Relaxed structures from a DFT study of interstitial Cr in MoSi2 (P6222)

They can include metastable forms and reference structures, such as a clean host or a free molecule. Learned potentials proposed many of the starting structures, and made any amorphous part.

A periodic cell (CrMo24Si48, charge -1, atomic moments summing to 2.5 μB), relaxed in r2SCAN:
73
Lattice="0 -7.9397 -6.5772 0 -7.9397 6.5772 -9.1679 0 -6.5772" pbc="T T T"
Si -8.08 -8.597 -10.965
Mo -8.027 -9.928 -8.789
Si -8.049 -7.291 -8.771
Mo -5.732 -5.948 -8.765
Si -8.009 -4.592 -8.777
Si -5.695 -8.661 -8.68
Si -7.119 -13.15 -6.756
Mo -4.556 -11.787 -6.6
Si -6.862 -10.579 -6.569
Si -9.152 -9.251 -6.583
Si -4.563 -9.243 -6.571
Mo -6.867 -7.933 -6.576
Mo -2.294 -7.934 -6.576
Si -9.153 -6.647 -6.582
Si -4.567 -6.642 -6.594
Si -6.884 -5.269 -6.592
Mo -9.157 -3.971 -6.572
Mo -4.58 -3.977 -6.561
Si -6.905 -2.652 -6.553
Cr -5.56 -13.81 -5.45
Si -3.412 -11.28 -4.394
Si -8.089 -11.215 -4.4
Mo -1.146 -9.921 -4.396
Mo -5.751 -9.833 -4.366
Si -8.039 -8.576 -4.376
Si -3.455 -8.601 -4.418
Si -5.715 -7.255 -4.385
Si -1.129 -7.276 -4.386
Mo -8.021 -5.961 -4.399
Mo -3.434 -5.942 -4.404
Si -5.746 -4.644 -4.381
Si -1.169 -4.625 -4.372
Si -8.009 -3.322 -4.4
Si -3.409 -3.326 -4.373
Mo -5.73 -2.053 -4.363
Mo -8.087 -13.887 -4.341
Si -5.809 -15.493 -4.179
Si -5.893 -12.228 -4.107
Si -3.358 -7.323 -2.319
Si -8.058 -4.6 -2.269
Si -3.454 -15.244 -2.221
Mo -1.125 -13.893 -2.169
Si -3.426 -12.576 -2.213
Si -1.194 -11.26 -2.205
Mo -8.053 -9.927 -2.195
Mo -3.437 -9.934 -2.225
Si -5.691 -8.568 -2.183
Si -1.09 -8.609 -2.201
Si -8.064 -7.289 -2.183
Mo -5.733 -5.955 -2.199
Mo -1.159 -5.96 -2.176
Si -3.418 -4.623 -2.171
Si -5.771 -3.337 -2.167
Si -1.17 -3.316 -2.19
Mo -3.405 -1.971 -2.215
Si -5.743 -11.151 -2.062
Si -4.376 -6.915 -0.273
Si -0.009 -14.604 0.004
Si -2.302 -13.197 -0.015
Mo -0.037 -11.873 -0.007
Si -2.289 -10.607 -0.007
Si -4.586 -9.321 0.024
Mo -6.887 -7.998 -0.032
Mo -2.232 -8.005 -0.018
Si -2.305 -5.253 0.004
Si -2.29 -2.66 -0.009
Si -0.006 -1.301 -0.018
Mo -1.146 -9.923 2.176
Si -3.425 -8.595 2.188
Si -1.118 -7.288 2.196
Mo -3.319 -5.982 2.209
Si -1.157 -4.638 2.187
Si -1.131 -8.593 4.379

A periodic cell (CrMo24Si48, charge +1, atomic moments summing to 0.8 μB), relaxed in r2SCAN:
73
Lattice="0 -7.9397 -6.5772 0 -7.9397 6.5772 -9.1679 0 -6.5772" pbc="T T T"
Si -8.08 -8.596 -10.971
Mo -8.029 -9.923 -8.796
Si -8.053 -7.291 -8.774
Mo -5.735 -5.959 -8.789
Si -8.018 -4.592 -8.763
Si -5.704 -8.65 -8.705
Si -7.121 -13.186 -6.729
Mo -4.593 -11.804 -6.611
Si -6.88 -10.575 -6.58
Si -9.154 -9.248 -6.586
Si -4.575 -9.208 -6.578
Mo -6.868 -7.927 -6.583
Mo -2.289 -7.928 -6.577
Si -9.149 -6.64 -6.583
Si -4.57 -6.636 -6.591
Si -6.88 -5.271 -6.592
Mo -9.161 -3.974 -6.568
Mo -4.575 -3.985 -6.561
Si -6.9 -2.66 -6.546
Cr -5.418 -13.696 -5.455
Mo -8.051 -13.866 -4.354
Si -3.443 -11.292 -4.4
Si -8.122 -11.185 -4.408
Mo -1.15 -9.922 -4.397
Mo -5.748 -9.836 -4.389
Si -8.029 -8.569 -4.377
Si -3.452 -8.609 -4.424
Si -5.71 -7.254 -4.385
Si -1.127 -7.276 -4.383
Mo -8.011 -5.957 -4.393
Mo -3.438 -5.945 -4.399
Si -5.747 -4.641 -4.379
Si -1.172 -4.623 -4.378
Si -8.01 -3.321 -4.399
Si -3.413 -3.331 -4.365
Mo -5.725 -2.035 -4.369
Si -5.81 -15.454 -4.228
Si -6.014 -12.215 -4.062
Si -3.346 -7.329 -2.33
Si -8.052 -4.593 -2.262
Si -3.457 -15.251 -2.203
Mo -1.131 -13.897 -2.19
Si -3.429 -12.59 -2.218
Si -1.196 -11.263 -2.209
Mo -8.035 -9.916 -2.178
Mo -3.44 -9.943 -2.224
Si -5.695 -8.575 -2.192
Si -1.091 -8.61 -2.202
Si -8.058 -7.284 -2.182
Mo -5.737 -5.962 -2.174
Mo -1.156 -5.954 -2.185
Si -3.425 -4.632 -2.169
Si -5.777 -3.331 -2.183
Si -1.173 -3.318 -2.183
Mo -3.42 -1.986 -2.184
Si -5.722 -11.135 -2.049
Si -4.392 -6.976 -0.288
Si -0.015 -14.599 0.007
Si -2.3 -13.208 -0.018
Mo -0.032 -11.882 -0.016
Si -2.282 -10.616 -0.006
Si -4.576 -9.34 0.028
Mo -6.855 -7.962 -0.01
Mo -2.228 -8.004 -0.01
Si -2.31 -5.273 0.007
Si -2.28 -2.672 0.004
Si -0.005 -1.293 -0.014
Mo -1.148 -9.926 2.188
Si -3.417 -8.626 2.203
Si -1.091 -7.302 2.197
Mo -3.341 -6.034 2.207
Si -1.159 -4.63 2.182
Si -1.127 -8.595 4.388

A periodic cell (CrMo24Si48, charge +1, atomic moments summing to 2.5 μB), relaxed in r2SCAN:
73
Lattice="0 -7.9397 -6.5772 0 -7.9397 6.5772 -9.1679 0 -6.5772" pbc="T T T"
Si -8.083 -8.589 -10.973
Mo -8.042 -9.93 -8.795
Si -8.062 -7.286 -8.8
Mo -5.748 -5.966 -8.832
Si -8.025 -4.607 -8.803
Si -5.74 -8.728 -8.635
Si -7.106 -13.039 -6.806
Mo -4.59 -11.873 -6.56
Si -6.887 -10.569 -6.559
Si -4.576 -9.256 -6.551
Mo -6.894 -7.928 -6.583
Mo -2.321 -7.946 -6.576
Si -4.594 -6.646 -6.606
Si -6.904 -5.286 -6.609
Mo -4.606 -4 -6.59
Si -6.919 -2.679 -6.557
Cr -5.861 -13.941 -5.309
Mo -8.151 -13.881 -4.406
Si -3.372 -11.254 -4.4
Si -8.069 -11.242 -4.393
Mo -1.163 -9.934 -4.394
Mo -5.77 -9.836 -4.375
Si -8.066 -8.586 -4.379
Si -3.473 -8.592 -4.402
Si -5.738 -7.263 -4.389
Si -1.159 -7.291 -4.396
Mo -8.043 -5.974 -4.399
Mo -3.467 -5.957 -4.396
Si -5.764 -4.672 -4.39
Si -1.212 -4.623 -4.384
Si -8.023 -3.33 -4.413
Si -3.443 -3.349 -4.38
Mo -5.722 -2.1 -4.379
Si -5.585 -15.624 -4.111
Si -5.691 -12.211 -4.138
Si -3.428 -7.328 -2.273
Si -8.106 -4.602 -2.298
Si -3.477 -15.273 -2.209
Mo -1.162 -13.907 -2.189
Si -3.433 -12.574 -2.21
Si -1.218 -11.258 -2.203
Mo -8.069 -9.934 -2.2
Mo -3.458 -9.938 -2.216
Si -5.721 -8.571 -2.171
Si -1.12 -8.603 -2.207
Si -8.068 -7.298 -2.171
Mo -5.753 -5.967 -2.187
Mo -1.178 -5.961 -2.19
Si -3.43 -4.636 -2.172
Si -5.789 -3.365 -2.174
Si -1.182 -3.329 -2.197
Mo -3.44 -2.009 -2.186
Si -5.787 -11.164 -2.073
Si -4.392 -6.74 -0.171
Si -0.036 -14.609 -0.006
Si -2.331 -13.22 -0.015
Mo -0.062 -11.87 -0.016
Si -2.322 -10.614 -0.013
Si -4.611 -9.28 0.007
Si -0.015 -9.252 -0.012
Mo -6.911 -8.03 0.007
Mo -2.274 -7.988 -0.022
Si -0.001 -6.653 -0.022
Si -2.292 -5.268 -0.003
Mo -0.008 -3.99 0
Si -2.297 -2.682 -0.02
Si -0.021 -1.315 -0.01
Mo -1.168 -9.934 2.176
Si -3.371 -8.657 2.183
Si -1.135 -7.297 2.19
Mo -3.383 -5.981 2.193
Si -1.175 -4.644 2.187
Si -1.147 -8.606 4.386

A periodic cell (CrMo24Si48, charge +2), relaxed in r2SCAN:
73
Lattice="0 -7.9397 -6.5772 0 -7.9397 6.5772 -9.1679 0 -6.5772" pbc="T T T"
Si -8.057 -8.605 -10.975
Mo -8.046 -9.932 -8.792
Si -5.832 -8.659 -8.805
Si -8.063 -7.31 -8.825
Mo -5.809 -5.954 -8.786
Si -8.026 -4.621 -8.799
Si -3.873 -7.384 -8.441
Si -9.082 -6.554 -6.743
Si -9.152 -14.609 -6.58
Si -6.897 -13.218 -6.591
Mo -9.166 -11.889 -6.587
Mo -4.608 -11.888 -6.592
Si -6.877 -10.618 -6.589
Si -4.623 -9.259 -6.576
Mo -6.887 -7.953 -6.583
Mo -2.3 -7.964 -6.578
Si -6.892 -5.249 -6.59
Mo -4.586 -3.989 -6.588
Si -6.876 -2.7 -6.589
Si -9.149 -1.334 -6.525
Si -4.673 -6.561 -6.445
Si -5.77 -15.23 -4.415
Mo -8.051 -13.898 -4.411
Si -5.803 -12.549 -4.406
Si -8.03 -11.26 -4.405
Si -3.43 -11.272 -4.394
Mo -5.737 -9.933 -4.39
Mo -1.158 -9.943 -4.398
Si -7.933 -8.65 -4.362
Si -3.458 -8.606 -4.398
Si -5.719 -7.309 -4.359
Si -1.145 -7.307 -4.401
Mo -7.973 -5.954 -4.395
Mo -3.441 -5.958 -4.385
Si -5.747 -4.618 -4.381
Si -1.171 -4.623 -4.418
Si -3.426 -3.362 -4.392
Si -8.036 -3.337 -4.393
Mo -5.769 -2.014 -4.413
Si -3.425 -12.618 -2.227
Si -5.756 -11.277 -2.211
Si -1.192 -11.273 -2.212
Mo -8.01 -9.954 -2.182
Mo -3.455 -9.943 -2.209
Si -5.719 -8.607 -2.203
Si -1.149 -8.604 -2.207
Si -8.018 -7.295 -2.186
Si -3.473 -7.309 -2.207
Mo -5.734 -5.967 -2.199
Mo -1.169 -5.959 -2.229
Si -7.97 -4.611 -2.193
Si -3.435 -4.629 -2.182
Si -1.193 -3.362 -2.212
Si -5.759 -3.324 -2.2
Mo -3.447 -1.985 -2.215
Mo -1.052 -13.869 -2.144
Si -4.644 -9.277 -0.076
Si -2.302 -13.232 -0.024
Si -2.295 -10.626 -0.018
Si -0.006 -9.255 -0.032
Mo -6.887 -7.964 -0.006
Mo -2.308 -7.968 -0.02
Si -4.608 -6.671 -0.031
Si -2.319 -5.293 -0.002
Mo -0.019 -3.991 -0.006
Si -2.297 -2.687 -0.014
Si -0.73 -7.385 1.822
Si -3.608 -8.765 2.03
Mo -3.566 -5.929 2.111
Mo -1.167 -9.92 2.187
Si -1.189 -4.679 2.202
Cr -2.301 -7.479 3.265
Si -1.012 -8.768 4.52

A periodic cell (CrMo24Si48, charge +1, atomic moments summing to 0.8 μB), relaxed in r2SCAN:
73
Lattice="0 -7.9397 -6.5772 0 -7.9397 6.5772 -9.1679 0 -6.5772" pbc="T T T"
Si -8.018 -8.557 -10.95
Mo -7.905 -9.844 -8.801
Si -5.654 -8.566 -8.762
Si -8.003 -7.252 -8.774
Mo -5.713 -5.947 -8.763
Si -7.975 -4.6 -8.78
Si -9.137 -14.601 -6.566
Si -6.858 -13.195 -6.57
Mo -4.56 -11.891 -6.563
Si -6.877 -10.585 -6.579
Si -4.563 -9.23 -6.561
Mo -6.803 -7.871 -6.556
Mo -2.27 -7.942 -6.553
Si -4.537 -6.624 -6.565
Si -9.124 -6.518 -6.603
Si -6.859 -5.251 -6.564
Mo -9.142 -3.952 -6.57
Si -6.849 -2.666 -6.553
Si -9.157 -1.292 -6.556
Mo -4.597 -3.981 -6.541
Si -8.994 -8.864 -6.237
Si -5.706 -15.215 -4.374
Mo -7.99 -13.883 -4.377
Si -5.739 -12.545 -4.379
Si -3.418 -11.277 -4.376
Si -8.005 -11.24 -4.397
Mo -5.723 -9.911 -4.388
Mo -1.138 -9.908 -4.365
Si -3.441 -8.582 -4.368
Si -5.665 -7.26 -4.366
Si -1.113 -7.22 -4.433
Mo -7.998 -5.929 -4.354
Mo -3.43 -5.947 -4.357
Si -5.748 -4.607 -4.354
Si -1.162 -4.599 -4.372
Si -7.997 -3.285 -4.356
Mo -5.697 -1.974 -4.386
Si -3.452 -3.331 -4.306
Si -7.886 -8.544 -4.231
Si -1.391 -11.581 -2.494
Si -1.213 -8.356 -2.334
Si -3.437 -15.238 -2.189
Mo -1.149 -13.965 -2.186
Si -3.498 -12.621 -2.161
Si -5.739 -11.242 -2.183
Mo -8.001 -9.925 -2.166
Mo -3.448 -9.947 -2.213
Si -5.687 -8.592 -2.181
Si -3.491 -7.273 -2.168
Mo -5.715 -5.949 -2.171
Mo -1.133 -5.901 -2.201
Si -7.994 -4.586 -2.168
Si -3.409 -4.61 -2.168
Si -5.735 -3.301 -2.168
Si -1.157 -3.294 -2.18
Mo -3.416 -1.974 -2.174
Si -8.027 -7.261 -2.14
Cr -0.782 -10.104 -1.103
Si -2.29 -13.234 0.021
Mo -0.004 -12.009 0.044
Si -4.594 -9.209 0.005
Mo -6.858 -7.935 0.014
Mo -2.263 -7.903 0.033
Si -4.559 -6.633 0.026
Si -2.319 -5.27 -0.021
Si -2.264 -2.665 0.024
Si -2.497 -10.629 0.159
Si -1.119 -4.737 2.07
Mo -1.143 -9.914 2.2
Si -3.449 -8.587 2.199
Si -1.105 -7.3 2.208
Mo -3.435 -5.954 2.191
Si -1.105 -8.615 4.399

A periodic cell (CrMo24Si48, charge +1, atomic moments summing to 2.6 μB), relaxed in r2SCAN:
73
Lattice="0 -7.9397 -6.5772 0 -7.9397 6.5772 -9.1679 0 -6.5772" pbc="T T T"
Si -8.014 -8.559 -10.916
Si -5.673 -8.576 -8.757
Si -7.991 -7.259 -8.755
Mo -5.715 -5.95 -8.759
Si -7.98 -4.599 -8.769
Mo -7.89 -9.892 -8.742
Si -9.113 -14.57 -6.586
Si -6.863 -13.206 -6.558
Mo -9.121 -11.987 -6.571
Mo -4.548 -11.892 -6.559
Si -6.822 -10.619 -6.564
Si -4.557 -9.222 -6.557
Si -9.142 -6.571 -6.581
Si -4.539 -6.622 -6.562
Si -6.873 -5.263 -6.561
Si -6.861 -2.67 -6.551
Mo -2.266 -7.95 -6.542
Mo -6.8 -7.87 -6.535
Mo -4.611 -4.005 -6.537
Mo -9.149 -3.939 -6.549
Si -9.156 -1.296 -6.537
Si -8.909 -9.036 -6.331
Si -1.099 -7.173 -4.482
Si -5.701 -15.222 -4.368
Mo -7.982 -13.884 -4.371
Si -5.73 -12.55 -4.37
Si -3.414 -11.278 -4.356
Si -7.985 -11.244 -4.398
Mo -5.721 -9.91 -4.389
Si -3.441 -8.579 -4.353
Si -5.665 -7.268 -4.359
Mo -8.002 -5.935 -4.354
Mo -3.424 -5.942 -4.359
Si -5.755 -4.608 -4.356
Si -1.154 -4.579 -4.395
Mo -5.701 -1.974 -4.392
Mo -1.131 -9.913 -4.304
Si -7.927 -8.543 -4.263
Si -7.991 -3.297 -4.343
Si -3.471 -3.334 -4.292
Si -1.275 -11.614 -2.426
Si -1.187 -8.227 -2.411
Si -3.444 -15.238 -2.192
Mo -1.158 -13.986 -2.199
Si -3.489 -12.599 -2.178
Si -5.75 -11.248 -2.18
Mo -8.012 -9.924 -2.178
Mo -3.507 -9.941 -2.189
Si -5.702 -8.592 -2.172
Si -8.031 -7.277 -2.151
Si -3.513 -7.266 -2.164
Mo -5.715 -5.946 -2.173
Mo -1.114 -5.851 -2.2
Si -7.953 -4.603 -2.17
Si -3.398 -4.603 -2.159
Si -5.726 -3.3 -2.172
Si -1.152 -3.273 -2.185
Mo -3.412 -1.967 -2.181
Cr -1.037 -9.935 -1.188
Si -2.273 -13.242 0.004
Si -4.599 -9.211 0.01
Mo -6.869 -7.939 0.019
Mo -2.292 -7.864 0.004
Si -4.566 -6.624 0.029
Si -2.309 -5.264 -0.012
Si -2.263 -2.655 0.04
Si -2.503 -10.727 0.188
Si -1.137 -4.722 2.088
Mo -1.128 -9.914 2.168
Si -3.443 -8.583 2.182
Si -1.101 -7.312 2.181
Mo -3.441 -5.95 2.197
Si -1.109 -8.618 4.395

A periodic cell (CrMo24Si48, atomic moments summing to 1.7 μB), relaxed in r2SCAN:
73
Lattice="0 -7.9397 -6.5772 0 -7.9397 6.5772 -9.1679 0 -6.5772" pbc="T T T"
Si -8.026 -8.584 -10.972
Mo -8.092 -9.894 -8.753
Si -5.678 -8.612 -8.768
Si -8 -7.296 -8.768
Mo -5.724 -5.96 -8.767
Si -7.986 -4.629 -8.751
Si -9.151 -14.573 -6.56
Si -6.906 -13.202 -6.566
Mo -4.563 -11.907 -6.551
Si -4.567 -9.236 -6.581
Mo -2.256 -7.9 -6.55
Si -9.116 -6.649 -6.563
Si -4.554 -6.638 -6.567
Si -6.874 -5.272 -6.6
Mo -9.138 -3.963 -6.552
Si -6.864 -2.664 -6.576
Si -9.157 -1.287 -6.567
Mo -6.854 -7.938 -6.546
Si -6.962 -10.511 -6.394
Si -3.268 -3.239 -4.622
Si -5.781 -4.66 -4.488
Si -5.715 -15.23 -4.372
Mo -7.999 -13.885 -4.375
Si -5.734 -12.56 -4.384
Si -3.404 -11.249 -4.388
Mo -5.708 -9.914 -4.358
Mo -1.142 -9.915 -4.389
Si -8.021 -8.573 -4.355
Si -3.431 -8.581 -4.404
Si -5.695 -7.277 -4.369
Si -1.112 -7.276 -4.384
Mo -8.012 -5.959 -4.383
Mo -3.421 -5.961 -4.373
Si -1.142 -4.623 -4.352
Si -7.982 -3.299 -4.382
Mo -5.766 -1.939 -4.431
Si -8.02 -11.277 -4.323
Cr -4.487 -3.738 -2.913
Si -3.444 -15.205 -2.173
Mo -1.139 -13.881 -2.192
Si -3.403 -12.556 -2.19
Si -5.75 -11.264 -2.193
Si -1.167 -11.243 -2.196
Mo -8.009 -9.92 -2.183
Mo -3.424 -9.916 -2.199
Si -5.712 -8.588 -2.167
Si -1.125 -8.58 -2.195
Si -3.48 -7.382 -2.202
Si -8.029 -7.287 -2.167
Mo -5.75 -5.988 -2.15
Mo -1.056 -5.986 -2.168
Si -8.106 -4.687 -2.191
Si -1.154 -3.314 -2.182
Mo -3.332 -1.865 -2.154
Si -3.202 -5.003 -1.891
Si -6.2 -3.344 -1.826
Si -2.229 -10.563 -0.069
Si -2.284 -13.198 0.017
Mo -4.571 -11.908 -0.048
Mo -0.008 -11.904 0.03
Si -4.583 -9.233 0.014
Si -0.013 -9.207 0.016
Mo -6.871 -7.917 0.002
Mo -2.276 -7.936 0.026
Si -4.559 -6.647 0.02
Si -2.248 -2.664 -0.02
Si -2.178 -5.296 0.15
Mo -1.105 -9.905 2.194
Si -3.447 -8.564 2.218
Si -1.115 -7.279 2.211
Mo -3.423 -5.938 2.202
Si -1.118 -4.586 2.236
Si -1.083 -8.565 4.41

A periodic cell (CrMo24Si48, atomic moments summing to 1.7 μB), relaxed in r2SCAN:
73
Lattice="0 -7.9397 -6.5772 0 -7.9397 6.5772 -9.1679 0 -6.5772" pbc="T T T"
Si -8.007 -8.719 -11.112
Si -8.239 -7.662 -9.078
Si -8.091 -4.319 -8.979
Mo -8.039 -10.026 -8.802
Si -5.686 -8.569 -8.776
Mo -5.581 -5.919 -8.795
Cr -7.825 -6.052 -7.801
Si -9.143 -14.58 -6.572
Si -6.867 -13.214 -6.571
Mo -9.146 -11.928 -6.573
Si -6.835 -10.613 -6.604
Si -9.158 -9.258 -6.6
Si -4.583 -9.246 -6.594
Mo -6.844 -8.033 -6.586
Mo -2.264 -7.934 -6.589
Si -4.553 -6.655 -6.6
Mo -9.165 -3.926 -6.579
Si -6.855 -2.611 -6.619
Si -6.657 -5.038 -6.332
Si -7.984 -11.177 -4.487
Si -5.703 -15.212 -4.38
Mo -8.013 -13.896 -4.358
Si -5.725 -12.545 -4.372
Si -3.415 -11.265 -4.397
Mo -5.697 -9.929 -4.39
Mo -1.159 -9.931 -4.411
Si -8.034 -8.566 -4.422
Si -3.449 -8.593 -4.404
Si -5.706 -7.283 -4.426
Si -1.134 -7.325 -4.395
Mo -8.017 -5.953 -4.404
Mo -3.436 -5.947 -4.424
Si -1.16 -4.617 -4.391
Si -7.983 -3.354 -4.414
Si -3.378 -3.306 -4.392
Mo -5.719 -1.974 -4.383
Si -5.632 -4.585 -4.284
Mo -1.209 -5.978 -2.25
Si -3.437 -15.213 -2.205
Mo -1.133 -13.891 -2.205
Si -3.385 -12.565 -2.209
Si -1.155 -11.282 -2.22
Si -5.709 -11.248 -2.212
Mo -8.01 -9.852 -2.228
Mo -3.43 -9.934 -2.209
Si -1.22 -8.654 -2.198
Si -5.691 -8.584 -2.223
Si -8.038 -7.266 -2.212
Si -3.458 -7.282 -2.217
Mo -5.715 -5.964 -2.2
Si -7.987 -4.661 -2.206
Si -3.413 -4.633 -2.208
Si -5.744 -3.31 -2.174
Si -1.217 -3.305 -2.199
Mo -3.428 -1.988 -2.205
Si -2.274 -13.204 -0.011
Mo -4.521 -11.851 0.015
Si -2.252 -10.603 -0.017
Si -4.583 -9.244 -0.013
Mo -2.318 -7.973 0
Mo -6.861 -7.927 -0.015
Si -4.567 -6.656 -0.009
Si -2.31 -5.251 -0.027
Mo -4.58 -3.975 -0.011
Si -2.278 -2.67 -0.003
Si -0.033 -1.314 -0.044
Si -0.213 -6.685 0.135
Mo -3.404 -5.962 2.14
Mo -1.138 -9.922 2.181
Si -3.464 -8.588 2.188
Si -1.172 -7.31 2.239
Si -1.166 -4.626 2.16
Si -1.118 -8.586 4.381

A periodic cell (CrMo24Si48, charge -1, atomic moments summing to 0.8 μB), relaxed in r2SCAN:
73
Lattice="0 -7.9397 -6.5772 0 -7.9397 6.5772 -9.1679 0 -6.5772" pbc="T T T"
Si -8.027 -8.59 -10.933
Mo -8 -9.906 -8.751
Si -5.678 -8.581 -8.749
Si -8.048 -7.291 -8.722
Mo -5.708 -5.963 -8.748
Si -7.979 -4.648 -8.702
Si -6.864 -13.197 -6.556
Mo -9.148 -11.928 -6.556
Si -6.836 -10.64 -6.6
Si -4.54 -9.253 -6.579
Mo -6.826 -7.981 -6.577
Si -6.835 -5.263 -6.563
Mo -9.147 -3.97 -6.557
Si -6.842 -2.677 -6.569
Si -9.141 -1.316 -6.578
Mo -2.263 -7.954 -6.543
Si -4.556 -6.658 -6.544
Si -9.151 -6.676 -6.443
Si -7.835 -9.185 -4.672
Si -5.698 -15.223 -4.355
Mo -8.005 -13.918 -4.36
Si -5.727 -12.568 -4.365
Si -3.374 -11.266 -4.376
Mo -5.623 -9.983 -4.394
Mo -1.117 -9.92 -4.371
Si -3.446 -8.588 -4.373
Si -1.12 -7.302 -4.355
Mo -3.424 -5.958 -4.374
Mo -7.91 -5.747 -4.375
Si -5.684 -4.592 -4.377
Si -1.173 -4.639 -4.372
Si -7.974 -3.264 -4.37
Si -3.39 -3.325 -4.371
Mo -5.7 -1.968 -4.372
Si -8.005 -11.446 -4.33
Si -5.781 -7.298 -4.341
Cr -8.895 -7.724 -3.641
Si -3.425 -15.218 -2.162
Si -3.393 -12.55 -2.171
Si -5.729 -11.274 -2.17
Si -1.163 -11.25 -2.172
Mo -7.986 -9.992 -2.175
Mo -3.421 -9.924 -2.187
Si -5.733 -8.594 -2.201
Si -1.117 -8.581 -2.203
Si -3.474 -7.295 -2.197
Mo -1.124 -5.957 -2.182
Mo -5.681 -5.935 -2.162
Si -3.387 -4.62 -2.181
Si -7.976 -4.536 -2.179
Si -5.72 -3.306 -2.192
Si -1.144 -3.328 -2.172
Mo -3.41 -1.975 -2.183
Mo -1.154 -13.819 -2.124
Si -7.935 -7.054 -1.895
Si -0.046 -9.231 -0.05
Si -2.295 -13.197 0.012
Mo -4.554 -11.896 0.01
Si -2.277 -10.638 -0.004
Si -4.59 -9.239 -0.022
Mo -2.316 -7.928 -0.048
Si -4.571 -6.639 0.001
Si -2.265 -5.259 0
Mo -4.554 -3.966 0.001
Si -2.253 -2.676 0.021
Si -0.03 -14.555 0.072
Mo -6.834 -7.94 0.064
Mo -1.129 -9.995 2.141
Si -1.569 -7.229 2.144
Si -3.498 -8.657 2.181
Mo -3.495 -5.918 2.181
Si -1.109 -4.602 2.224
Si -1.11 -8.659 4.452

A periodic cell (CrMo24Si48, charge -1, atomic moments summing to 0.8 μB), relaxed in r2SCAN:
73
Lattice="0 -7.9397 -6.5772 0 -7.9397 6.5772 -9.1679 0 -6.5772" pbc="T T T"
Si -8.029 -8.557 -10.956
Mo -7.97 -9.902 -8.789
Si -5.702 -8.574 -8.764
Si -8.021 -7.292 -8.788
Si -7.991 -4.626 -8.765
Mo -5.683 -5.944 -8.728
Si -8.953 -14.59 -6.828
Si -6.836 -13.179 -6.567
Mo -4.551 -11.889 -6.565
Mo -9.114 -11.839 -6.64
Si -6.856 -10.598 -6.582
Si -9.112 -9.256 -6.554
Si -4.583 -9.221 -6.594
Mo -6.862 -7.929 -6.564
Mo -2.302 -7.947 -6.567
Si -9.133 -6.633 -6.582
Si -4.564 -6.625 -6.562
Si -6.866 -5.249 -6.578
Si -6.859 -2.653 -6.568
Mo -9.147 -3.963 -6.543
Si -9.158 -1.273 -6.531
Cr -0.932 -5.944 -5.171
Si -5.676 -15.212 -4.368
Si -5.707 -12.562 -4.373
Si -7.994 -11.277 -4.382
Si -3.415 -11.267 -4.371
Mo -1.136 -9.993 -4.357
Mo -5.729 -9.916 -4.376
Si -8.018 -8.593 -4.396
Si -3.544 -8.621 -4.38
Si -5.713 -7.265 -4.374
Mo -7.99 -5.941 -4.392
Si -5.73 -4.626 -4.369
Si -7.975 -3.31 -4.371
Si -3.518 -3.253 -4.383
Mo -5.712 -1.965 -4.395
Mo -7.86 -13.887 -4.345
Mo -3.503 -5.956 -4.312
Si -1.363 -7.63 -4.067
Si -1.35 -4.253 -4.053
Si -7.962 -7.311 -2.277
Si -3.456 -15.216 -2.168
Mo -1.134 -13.886 -2.242
Si -3.432 -12.556 -2.213
Si -5.758 -11.253 -2.182
Si -1.179 -11.284 -2.176
Mo -8.009 -9.918 -2.19
Mo -3.439 -9.928 -2.181
Si -5.68 -8.595 -2.178
Si -3.46 -7.299 -2.165
Mo -5.715 -5.947 -2.163
Mo -1.14 -5.95 -2.16
Si -7.955 -4.603 -2.181
Si -3.406 -4.576 -2.179
Si -5.728 -3.299 -2.185
Mo -3.435 -1.958 -2.181
Si -1.086 -8.691 -2.042
Si -1.129 -3.176 -2.026
Si -2.39 -13.19 -0.103
Mo -4.581 -11.885 0.008
Si -2.259 -10.613 0.023
Si -4.563 -9.236 0.008
Mo -6.835 -7.959 -0.001
Mo -2.269 -7.928 0.021
Si -4.549 -6.634 0.008
Si -2.284 -5.254 -0.002
Si -2.306 -2.635 0.043
Mo -1.143 -9.837 2.208
Si -3.442 -8.559 2.211
Si -1.105 -7.257 2.188
Mo -3.429 -5.947 2.182
Si -1.148 -4.634 2.191
Si -1.092 -8.542 4.416
